Relaxed structures: Ti3Pd3GeSi2

Biaxial strain was applied to Ti3Pd3GeSi2 in the (0001) plane. Positive strain is tensile. Indices refer to the conventional cell of the ordered crystal (P-62m). The atoms and the rest of the lattice relaxed, so that the only stress is the imposed one.

Ti3Pd3GeSi2 (P-62m), relaxed in r2SCAN (VASP):
{"group": "P-62m", "cell": {"a": 6.449, "c": 3.775}, "sites": [["Ge", "1b", 0, 0, 0.5], ["Pd", "3f", 0, 0.736, 0], ["Si", "2c", "1/3", "2/3", 0], ["Ti", "3g", 0, 0.4174, 0.5]]}

Ti3Pd3GeSi2 (P-62m), relaxed in PBEsol (GPAW):
{"group": "P-62m", "cell": {"a": 6.416, "c": 3.747}, "sites": [["Ge", "1b", 0, 0, 0.5], ["Pd", "3f", 0, 0.738, 0], ["Si", "2c", "1/3", "2/3", 0], ["Ti", "3g", 0, 0.4181, 0.5]]}

Ti3Pd3GeSi2 (P-62m), -1.2% biaxial strain in the (0001) plane, relaxed in r2SCAN (VASP):
{"group": "P-62m", "cell": {"a": 6.372, "c": 3.824}, "sites": [["Ge", "1b", 0, 0, 0.5], ["Pd", "3f", 0, 0.7379, 0], ["Si", "2c", "1/3", "2/3", 0], ["Ti", "3g", 0, 0.4199, 0.5]]}

Ti3Pd3GeSi2 (P-62m), -1.2% biaxial strain in the (0001) plane, relaxed in PBE (VASP):
{"group": "P-62m", "cell": {"a": 6.418, "c": 3.832}, "sites": [["Ge", "1b", 0, 0, 0.5], ["Pd", "3f", 0, 0.7377, 0], ["Si", "2c", "1/3", "2/3", 0], ["Ti", "3g", 0, 0.4196, 0.5]]}

Ti3Pd3GeSi2 (P-62m), -1.2% biaxial strain in the (0001) plane, relaxed in PBEsol (GPAW):
{"group": "P-62m", "cell": {"a": 6.339, "c": 3.798}, "sites": [["Ge", "1b", 0, 0, 0.5], ["Pd", "3f", 0, 0.7398, 0], ["Si", "2c", "1/3", "2/3", 0], ["Ti", "3g", 0, 0.4204, 0.5]]}

Ti3Pd3GeSi2 (P-62m), -2.4% biaxial strain in the (0001) plane, relaxed in r2SCAN (VASP):
{"group": "P-62m", "cell": {"a": 6.294, "c": 3.871}, "sites": [["Ge", "1b", 0, 0, 0.5], ["Pd", "3f", 0, 0.7394, 0], ["Si", "2c", "1/3", "2/3", 0], ["Ti", "3g", 0, 0.4223, 0.5]]}

Ti3Pd3GeSi2 (P-62m), -2.4% biaxial strain in the (0001) plane, relaxed in PBE (VASP):
{"group": "P-62m", "cell": {"a": 6.34, "c": 3.88}, "sites": [["Ge", "1b", 0, 0, 0.5], ["Pd", "3f", 0, 0.7393, 0], ["Si", "2c", "1/3", "2/3", 0], ["Ti", "3g", 0, 0.422, 0.5]]}

Ti3Pd3GeSi2 (P-62m), -2.4% biaxial strain in the (0001) plane, relaxed in PBEsol (GPAW):
{"group": "P-62m", "cell": {"a": 6.262, "c": 3.849}, "sites": [["Ge", "1b", 0, 0, 0.5], ["Pd", "3f", 0, 0.7413, 0], ["Si", "2c", "1/3", "2/3", 0], ["Ti", "3g", 0, 0.4228, 0.5]]}

Ti3Pd3GeSi2 (P-62m), -3.6% biaxial strain in the (0001) plane, relaxed in r2SCAN (VASP):
{"group": "P-62m", "cell": {"a": 6.217, "c": 3.919}, "sites": [["Ge", "1b", 0, 0, 0.5], ["Pd", "3f", 0, 0.7408, 0], ["Si", "2c", "1/3", "2/3", 0], ["Ti", "3g", 0, 0.4248, 0.5]]}

Ti3Pd3GeSi2 (P-62m), -3.6% biaxial strain in the (0001) plane, relaxed in PBE (VASP):
{"group": "P-62m", "cell": {"a": 6.262, "c": 3.93}, "sites": [["Ge", "1b", 0, 0, 0.5], ["Pd", "3f", 0, 0.7407, 0], ["Si", "2c", "1/3", "2/3", 0], ["Ti", "3g", 0, 0.4245, 0.5]]}

Ti3Pd3GeSi2 (P-62m), -3.6% biaxial strain in the (0001) plane, relaxed in PBEsol (GPAW):
{"group": "P-62m", "cell": {"a": 6.185, "c": 3.9}, "sites": [["Ge", "1b", 0, 0, 0.5], ["Pd", "3f", 0, 0.7426, 0], ["Si", "2c", "1/3", "2/3", 0], ["Ti", "3g", 0, 0.4253, 0.5]]}

Ti3Pd3GeSi2 (P-62m), -3.6% biaxial strain in the (0001) plane, other dimensions held, relaxed in r2SCAN (VASP):
{"group": "P-62m", "cell": {"a": 6.217, "c": 3.776}, "sites": [["Ge", "1b", 0, 0, 0.5], ["Pd", "3f", 0, 0.7397, 0], ["Si", "2c", "1/3", "2/3", 0], ["Ti", "3g", 0, 0.421, 0.5]]}

Ti3Pd3GeSi2 (P-62m), -3.6% biaxial strain in the (0001) plane, other dimensions held, relaxed in PBE (VASP):
{"group": "P-62m", "cell": {"a": 6.262, "c": 3.78}, "sites": [["Ge", "1b", 0, 0, 0.5], ["Pd", "3f", 0, 0.7395, 0], ["Si", "2c", "1/3", "2/3", 0], ["Ti", "3g", 0, 0.4206, 0.5]]}

Ti3Pd3GeSi2 (P-62m), -3.6% biaxial strain in the (0001) plane, other dimensions held, relaxed in PBEsol (GPAW):
{"group": "P-62m", "cell": {"a": 6.185, "c": 3.746}, "sites": [["Ge", "1b", 0, 0, 0.5], ["Pd", "3f", 0, 0.7411, 0], ["Si", "2c", "1/3", "2/3", 0], ["Ti", "3g", 0, 0.4213, 0.5]]}
